Relaxed structures: Ba4SiGe3N8

In Ba4SiGe3N8, every Ba atom was replaced by Mg or Cd. Each began in the structure of Ba4SiGe3N8, and the atoms and the lattice relaxed within its symmetry.

Mg4SiGe3N8 (P-4), relaxed in PBEsol (VASP):
{"group": "P-4", "cell": {"a": 4.674, "c": 8.392}, "sites": [["Ge", "1c", 0.5, 0.5, 0], ["Ge", "2g", 0, 0.5, 0.7445], ["Mg", "1a", 0, 0, 0], ["Mg", "1d", 0.5, 0.5, 0.5], ["Mg", "2g", 0, 0.5, 0.2577], ["N", "4h", 0.2001, 0.2412, 0.6165], ["N", "4h", 0.2516, 0.7113, 0.8716], ["Si", "1b", 0, 0, 0.5]]}

Mg4SiGe3N8 (P-4), relaxed in r2SCAN (VASP):
{"group": "P-4", "cell": {"a": 4.654, "c": 8.432}, "sites": [["Ge", "1c", 0.5, 0.5, 0], ["Ge", "2g", 0, 0.5, 0.7443], ["Mg", "1a", 0, 0, 0], ["Mg", "1d", 0.5, 0.5, 0.5], ["Mg", "2g", 0, 0.5, 0.2575], ["N", "4h", 0.2004, 0.2406, 0.6164], ["N", "4h", 0.2515, 0.7118, 0.8715], ["Si", "1b", 0, 0, 0.5]]}

Cd4SiGe3N8 (P-4), relaxed in PBEsol (VASP):
{"group": "P-4", "cell": {"a": 4.865, "c": 8.583}, "sites": [["Cd", "1a", 0, 0, 0], ["Cd", "1d", 0.5, 0.5, 0.5], ["Cd", "2g", 0, 0.5, 0.2568], ["Ge", "1c", 0.5, 0.5, 0], ["Ge", "2g", 0, 0.5, 0.7447], ["N", "4h", 0.1719, 0.2418, 0.6172], ["N", "4h", 0.251, 0.6832, 0.872], ["Si", "1b", 0, 0, 0.5]]}

Cd4SiGe3N8 (P-4), relaxed in r2SCAN (VASP):
{"group": "P-4", "cell": {"a": 4.901, "c": 8.521}, "sites": [["Cd", "1a", 0, 0, 0], ["Cd", "1d", 0.5, 0.5, 0.5], ["Cd", "2g", 0, 0.5, 0.257], ["Ge", "1c", 0.5, 0.5, 0], ["Ge", "2g", 0, 0.5, 0.7444], ["N", "4h", 0.1689, 0.2414, 0.6169], ["N", "4h", 0.2511, 0.6803, 0.8718], ["Si", "1b", 0, 0, 0.5]]}
